Relaxed structures: Ba2TiPbO6

Biaxial strain was applied to Ba2TiPbO6 in the (001) plane. Positive strain is tensile. Indices refer to the conventional cell of the ordered crystal (Amm2). The atoms and the rest of the lattice relaxed, so that the only stress is the imposed one.

Ba2TiPbO6 (Amm2), unstable to distortion according to a learned potential, relaxed in LDA+U (our DFT code):
{"group": "Amm2", "cell": {"a": 8.084, "b": 5.842, "c": 5.887}, "sites": [["Ba", "4c", 0.2395, 0, 0.0079], ["O", "4c", 0.2329, 0, 0.4791], ["O", "4d", 0, 0.2392, 0.7342], ["O", "4e", 0.5, 0.2498, 0.7462], ["Pb", "2b", 0.5, 0, 0.4974], ["Ti", "2a", 0, 0, 0.5277]]}

Ba2TiPbO6 (Amm2), -1.5% biaxial strain in the (001) plane, relaxed in r2SCAN (our DFT code):
{"group": "Amm2", "cell": {"a": 8.037, "b": 5.861, "c": 6.08}, "sites": [["Ba", "4c", 0.2412, 0, 0.0102], ["O", "4c", 0.2331, 0, 0.4758], ["O", "4d", 0, 0.2367, 0.7312], ["O", "4e", 0.5, 0.2492, 0.746], ["Pb", "2b", 0.5, 0, 0.4972], ["Ti", "2a", 0, 0, 0.5364]]}

Ba2TiPbO6 (Amm2), -1.5% biaxial strain in the (001) plane, relaxed in PBE (VASP):
{"group": "Amm2", "cell": {"a": 8.079, "b": 5.939, "c": 6.188}, "sites": [["Ba", "4c", 0.2408, 0, 0.016], ["O", "4c", 0.2317, 0, 0.4705], ["O", "4d", 0, 0.2354, 0.7294], ["O", "4e", 0.5, 0.2493, 0.2447], ["Pb", "2b", 0.5, 0, 0.4984], ["Ti", "2a", 0, 0, 0.5401]]}

Ba2TiPbO6 (Amm2), -1.5% biaxial strain in the (001) plane, relaxed in LDA+U (our DFT code):
{"group": "Amm2", "cell": {"a": 7.963, "b": 5.753, "c": 5.959}, "sites": [["Ba", "4c", 0.2403, 0, 0.0094], ["O", "4c", 0.2332, 0, 0.4758], ["O", "4d", 0, 0.2401, 0.7347], ["O", "4e", 0.5, 0.2495, 0.7464], ["Pb", "2b", 0.5, 0, 0.4976], ["Ti", "2a", 0, 0, 0.5295]]}

Ba2TiPbO6 (Amm2), +1.5% biaxial strain in the (001) plane, relaxed in LDA+U (our DFT code):
{"group": "Amm2", "cell": {"a": 8.206, "b": 5.929, "c": 5.822}, "sites": [["Ba", "4c", 0.2388, 0, 0.0067], ["O", "4c", 0.2323, 0, 0.4814], ["O", "4d", 0, 0.2379, 0.7338], ["O", "4e", 0.5, 0.2499, 0.2459], ["Pb", "2b", 0.5, 0, 0.4973], ["Ti", "2a", 0, 0, 0.5269]]}

Ba2TiPbO6 (Amm2), +3% biaxial strain in the (001) plane, relaxed in r2SCAN (our DFT code):
{"group": "Amm2", "cell": {"a": 8.404, "b": 6.129, "c": 5.898}, "sites": [["Ba", "4c", 0.2394, 0, 0.0072], ["O", "4c", 0.2319, 0, 0.4812], ["O", "4d", 0, 0.231, 0.7303], ["O", "4e", 0.5, 0.2496, 0.7459], ["Pb", "2b", 0.5, 0, 0.4967], ["Ti", "2a", 0, 0, 0.5342]]}

Ba2TiPbO6 (Amm2), +3% biaxial strain in the (001) plane, relaxed in PBE (VASP):
{"group": "Amm2", "cell": {"a": 8.449, "b": 6.211, "c": 5.999}, "sites": [["Ba", "4c", 0.2383, 0, 0.0138], ["O", "4c", 0.2301, 0, 0.4771], ["O", "4d", 0, 0.2294, 0.7306], ["O", "4e", 0.5, 0.2452, 0.24], ["Pb", "2b", 0.5, 0, 0.4979], ["Ti", "2a", 0, 0, 0.5389]]}

Ba2TiPbO6 (Amm2), +3% biaxial strain in the (001) plane, relaxed in LDA+U (our DFT code):
{"group": "Amm2", "cell": {"a": 8.327, "b": 6.016, "c": 5.766}, "sites": [["Ba", "4c", 0.238, 0, 0.0061], ["O", "4c", 0.2316, 0, 0.4831], ["O", "4d", 0, 0.2361, 0.7337], ["O", "4e", 0.5, 0.249, 0.245], ["Pb", "2b", 0.5, 0, 0.4971], ["Ti", "2a", 0, 0, 0.5269]]}

Ba2TiPbO6 (Amm2), +3% biaxial strain in the (001) plane, other dimensions held, relaxed in r2SCAN (our DFT code):
{"group": "Amm2", "cell": {"a": 8.404, "b": 6.129, "c": 6.013}, "sites": [["Ba", "4c", 0.2397, 0, 0.0109], ["O", "4c", 0.2317, 0, 0.4791], ["O", "4d", 0, 0.2303, 0.7282], ["O", "4e", 0.5, 0.2492, 0.2445], ["Pb", "2b", 0.5, 0, 0.4972], ["Ti", "2a", 0, 0, 0.5373]]}

Ba2TiPbO6 (Amm2), +3% biaxial strain in the (001) plane, other dimensions held, relaxed in PBE (VASP):
{"group": "Amm2", "cell": {"a": 8.449, "b": 6.211, "c": 6.118}, "sites": [["Ba", "4c", 0.2385, 0, 0.0196], ["O", "4c", 0.2297, 0, 0.4746], ["O", "4d", 0, 0.2291, 0.7281], ["O", "4e", 0.5, 0.243, 0.2375], ["Pb", "2b", 0.5, 0, 0.4985], ["Ti", "2a", 0, 0, 0.5418]]}

Ba2TiPbO6 (Amm2), +3% biaxial strain in the (001) plane, other dimensions held, relaxed in LDA+U (our DFT code):
{"group": "Amm2", "cell": {"a": 8.327, "b": 6.016, "c": 5.887}, "sites": [["Ba", "4c", 0.2383, 0, 0.0108], ["O", "4c", 0.2314, 0, 0.4803], ["O", "4d", 0, 0.235, 0.7314], ["O", "4e", 0.5, 0.247, 0.2428], ["Pb", "2b", 0.5, 0, 0.4978], ["Ti", "2a", 0, 0, 0.5313]]}
